Relaxed structures: LiBaP

Films of LiBaP with (11-20) faces were cut to different thicknesses. Each has the bulk's composition, and bare surfaces. The in-plane lattice was held at the bulk's, and all atoms relaxed.

LiBaP (P-6m2), relaxed in WC (SIESTA):
{"group": "P-6m2", "cell": {"a": 4.402, "c": 4.439}, "sites": [["Ba", "1f", "2/3", "1/3", 0.5], ["Li", "1a", 0, 0, 0], ["P", "1c", "1/3", "2/3", 0]]}

The (11-20) surface of LiBaP (P-6m2), 4.4 Å film, relaxed in r2SCAN (our DFT code):
6
Lattice="4.5151 0 0 0 7.6504 0 0 0 15.1816" pbc="T T F"
Li 0 3.188 6.283
Ba 2.258 7.013 6.406
P 0 1.275 7.591
P 0 5.1 7.591
Ba 2.258 3.188 8.776
Li 0 7.013 8.898

The (11-20) surface of LiBaP (P-6m2), 4.4 Å film, relaxed in PBEsol (our DFT code):
6
Lattice="4.4349 0 0 0 7.5604 0 0 0 15.1816" pbc="T T F"
Li 0 3.15 6.257
Ba 2.217 6.93 6.415
P 0 1.26 7.591
P 0 5.04 7.591
Ba 2.217 3.15 8.767
Li 0 6.93 8.924

The (11-20) surface of LiBaP (P-6m2), 4.4 Å film, relaxed in WC (SIESTA):
6
Lattice="4.4392 0 0 0 7.624 0 0 0 15.1816" pbc="T T F"
Li 0 3.177 6.217
Ba 2.22 6.989 6.424
P 0 1.271 7.591
P 0 5.083 7.591
Ba 2.22 3.177 8.758
Li 0 6.989 8.965

The (11-20) surface of LiBaP (P-6m2), 8.7 Å film, relaxed in r2SCAN (our DFT code):
12
Lattice="4.5151 0 0 0 7.6504 0 0 0 19.5448" pbc="T T F"
Ba 2.258 6.746 6.367
Li 0 3.521 6.607
P 0 1.183 6.787
P 0 5.133 8.444
Ba 2.258 2.573 8.749
Li 0 7.621 8.837
Li 0 3.796 10.708
Ba 2.258 6.398 10.795
P 0 1.308 11.101
P 0 5.008 12.758
Li 0 7.346 12.938
Ba 2.258 2.921 13.178

The (11-20) surface of LiBaP (P-6m2), 8.7 Å film, relaxed in PBEsol (our DFT code):
12
Lattice="4.4349 0 0 0 7.5604 0 0 0 19.5448" pbc="T T F"
Ba 2.217 6.647 6.416
Li 0 3.491 6.6
P 0 1.164 6.828
P 0 5.078 8.451
Ba 2.217 2.546 8.764
Li 0 7.535 8.867
Li 0 3.755 10.678
Ba 2.217 6.326 10.781
P 0 1.297 11.094
P 0 4.945 12.717
Li 0 7.271 12.944
Ba 2.217 2.867 13.129

The (11-20) surface of LiBaP (P-6m2), 8.7 Å film, relaxed in WC (SIESTA):
12
Lattice="4.4392 0 0 0 7.624 0 0 0 19.5448" pbc="T T F"
Ba 2.22 6.687 6.422
Li 0 3.524 6.522
P 0 1.17 6.799
P 0 5.124 8.427
Ba 2.22 2.563 8.749
Li 0 7.615 8.868
Li 0 3.803 10.677
Ba 2.22 6.375 10.796
P 0 1.312 11.118
P 0 4.982 12.746
Li 0 7.336 13.023
Ba 2.22 2.875 13.123

The (11-20) surface of LiBaP (P-6m2), 13.1 Å film, relaxed in r2SCAN (our DFT code):
18
Lattice="4.5151 0 0 0 7.6504 0 0 0 23.908" pbc="T T F"
Ba 2.258 6.753 6.322
Li 0 3.533 6.604
P 0 1.183 6.698
P 0 5.131 8.484
Ba 2.258 2.559 8.701
Li 0 7.621 8.762
Li 0 3.819 10.801
Ba 2.258 6.381 10.813
P 0 1.272 10.951
P 0 5.097 12.957
Ba 2.258 2.556 13.095
Li 0 7.644 13.107
Li 0 3.796 15.146
Ba 2.258 6.385 15.207
P 0 1.306 15.424
P 0 5.008 17.21
Li 0 7.358 17.304
Ba 2.258 2.928 17.586

The (11-20) surface of LiBaP (P-6m2), 13.1 Å film, relaxed in PBEsol (our DFT code):
18
Lattice="4.4349 0 0 0 7.5604 0 0 0 23.908" pbc="T T F"
Ba 2.217 6.649 6.399
Li 0 3.502 6.624
P 0 1.161 6.764
P 0 5.073 8.518
Ba 2.217 2.532 8.742
Li 0 7.531 8.812
Li 0 3.782 10.803
Ba 2.217 6.311 10.829
P 0 1.262 10.966
P 0 5.043 12.942
Li 0 0.002 13.105
Ba 2.217 2.531 13.079
Li 0 3.75 15.096
Ba 2.217 6.312 15.166
P 0 1.293 15.39
P 0 4.941 17.144
Li 0 7.282 17.284
Ba 2.217 2.869 17.509

The (11-20) surface of LiBaP (P-6m2), 13.1 Å film, relaxed in WC (SIESTA):
18
Lattice="4.4392 0 0 0 7.624 0 0 0 23.908" pbc="T T F"
Ba 2.22 6.684 6.388
Li 0 3.534 6.528
P 0 1.163 6.71
P 0 5.119 8.481
Ba 2.22 2.548 8.709
Li 0 7.61 8.788
Li 0 3.818 10.786
Ba 2.22 6.367 10.825
P 0 1.276 10.963
P 0 5.088 12.945
Li 0 0.006 13.122
Ba 2.22 2.555 13.083
Li 0 3.798 15.12
Ba 2.22 6.36 15.199
P 0 1.307 15.427
P 0 4.975 17.198
Li 0 7.346 17.38
Ba 2.22 2.872 17.52

The (11-20) surface of LiBaP (P-6m2), 17.5 Å film, relaxed in r2SCAN (our DFT code):
24
Lattice="4.5151 0 0 0 7.6504 0 0 0 28.2712" pbc="T T F"
Ba 2.258 6.756 6.289
Li 0 3.537 6.581
P 0 1.184 6.655
P 0 5.132 8.471
Ba 2.258 2.558 8.667
Li 0 7.622 8.723
Li 0 3.822 10.791
Ba 2.258 6.384 10.794
P 0 1.269 10.897
Ba 2.258 2.546 13.049
P 0 5.1 12.982
Li 0 7.645 13.06
Li 0 3.82 15.212
Ba 2.258 6.371 15.222
P 0 1.274 15.289
P 0 5.094 17.374
Ba 2.258 2.559 17.477
Li 0 7.647 17.48
Li 0 3.797 19.549
Ba 2.258 6.383 19.604
P 0 1.307 19.801
P 0 5.009 21.616
Li 0 7.362 21.69
Ba 2.258 2.931 21.982

The (11-20) surface of LiBaP (P-6m2), 17.5 Å film, relaxed in PBEsol (our DFT code):
24
Lattice="4.4349 0 0 0 7.5604 0 0 0 28.2712" pbc="T T F"
Ba 2.217 6.65 6.392
Li 0 3.505 6.627
P 0 1.16 6.748
P 0 5.073 8.531
Ba 2.217 2.529 8.734
Li 0 7.53 8.798
Li 0 3.784 10.821
Ba 2.217 6.311 10.836
P 0 1.258 10.938
P 0 5.044 12.995
Ba 2.217 2.521 13.061
Li 0 7.559 13.077
Li 0 3.778 15.194
Ba 2.217 6.301 15.21
P 0 1.264 15.277
P 0 5.038 17.333
Li 0 0.004 17.45
Ba 2.217 2.531 17.435
Li 0 3.749 19.473
Ba 2.217 6.309 19.537
P 0 1.292 19.74
P 0 4.94 21.523
Li 0 7.285 21.644
Ba 2.217 2.87 21.879

The (11-20) surface of LiBaP (P-6m2), 17.5 Å film, relaxed in WC (SIESTA):
24
Lattice="4.4392 0 0 0 7.624 0 0 0 28.2712" pbc="T T F"
Ba 2.22 6.683 6.365
Li 0 3.535 6.514
P 0 1.161 6.674
P 0 5.118 8.476
Ba 2.22 2.544 8.683
Li 0 7.608 8.755
Li 0 3.82 10.786
Ba 2.22 6.367 10.812
P 0 1.271 10.915
Ba 2.22 2.546 13.049
P 0 5.09 12.982
Li 0 0.001 13.071
Li 0 3.813 15.201
Ba 2.22 6.358 15.222
P 0 1.278 15.289
P 0 5.083 17.356
Li 0 0.008 17.486
Ba 2.22 2.555 17.459
Li 0 3.796 19.516
Ba 2.22 6.356 19.588
P 0 1.306 19.796
P 0 4.973 21.597
Li 0 7.347 21.757
Ba 2.22 2.871 21.907
